Relaxed structures: MgAu2Al

One point defect at a time was put into MgAu2Al: Al vacancy; Au-on-Al antisite; Mg interstitial. The perfect cell has 32 atoms. Its lattice was held, and the atoms relaxed.

A neutral Al vacancy in MgAu2Al (P63/mmc), 32-atom cell, relaxed in PBE:
{"group": "P-3m1", "cell": {"a": 8.824, "c": 8.714}, "sites": [["Al", "1b", 0, 0, 0.5], ["Al", "3e", 0, 0.5, 0], ["Al", "3f", 0, 0.5, 0.5], ["Au", "2d", "1/3", "2/3", 0.0969], ["Au", "2d", "1/3", "2/3", 0.4172], ["Au", "6i", 0.1663, 0.3325, 0.5897], ["Au", "6i", 0.1681, 0.3363, 0.9161], ["Mg", "2d", "1/3", "2/3", 0.753], ["Mg", "6i", 0.1622, 0.3244, 0.2469]]}

A neutral Au-on-Al antisite in MgAu2Al (P63/mmc), 32-atom cell, relaxed in PBE:
{"group": "P-3m1", "cell": {"a": 8.824, "c": 8.714}, "sites": [["Al", "1b", 0, 0, 0.5], ["Al", "3e", 0, 0.5, 0], ["Al", "3f", 0, 0.5, 0.5], ["Au", "1a", 0, 0, 0], ["Au", "2d", "1/3", "2/3", 0.0974], ["Au", "2d", "1/3", "2/3", 0.4159], ["Au", "6i", 0.1661, 0.3322, 0.5862], ["Au", "6i", 0.1751, 0.3501, 0.9099], ["Mg", "2d", "1/3", "2/3", 0.7467], ["Mg", "6i", 0.1624, 0.3248, 0.2459]]}

A neutral Mg interstitial in MgAu2Al (P63/mmc), 32-atom cell, relaxed in PBE:
{"group": "Amm2", "cell": {"a": 8.714, "b": 8.824, "c": 15.284}, "sites": [["Al", "4c", 0.2532, 0, 0.4999], ["Al", "4c", 0.3271, 0, 0.0015], ["Al", "8f", 0.2518, 0.2476, 0.2522], ["Au", "4c", 0.1622, 0, 0.1634], ["Au", "4c", 0.1713, 0, 0.6681], ["Au", "4c", 0.3314, 0, 0.3347], ["Au", "4c", 0.3373, 0, 0.8331], ["Au", "8f", 0.1623, 0.2429, 0.9205], ["Au", "8f", 0.3374, 0.2475, 0.5856], ["Mg", "2a", 0, 0, 0.0015], ["Mg", "2a", 0, 0, 0.335], ["Mg", "2a", 0, 0, 0.8174], ["Mg", "2b", 0.5, 0, 0.176], ["Mg", "2b", 0.5, 0, 0.6682], ["Mg", "4d", 0, 0.2237, 0.5933], ["Mg", "4e", 0.5, 0.2383, 0.414]]}
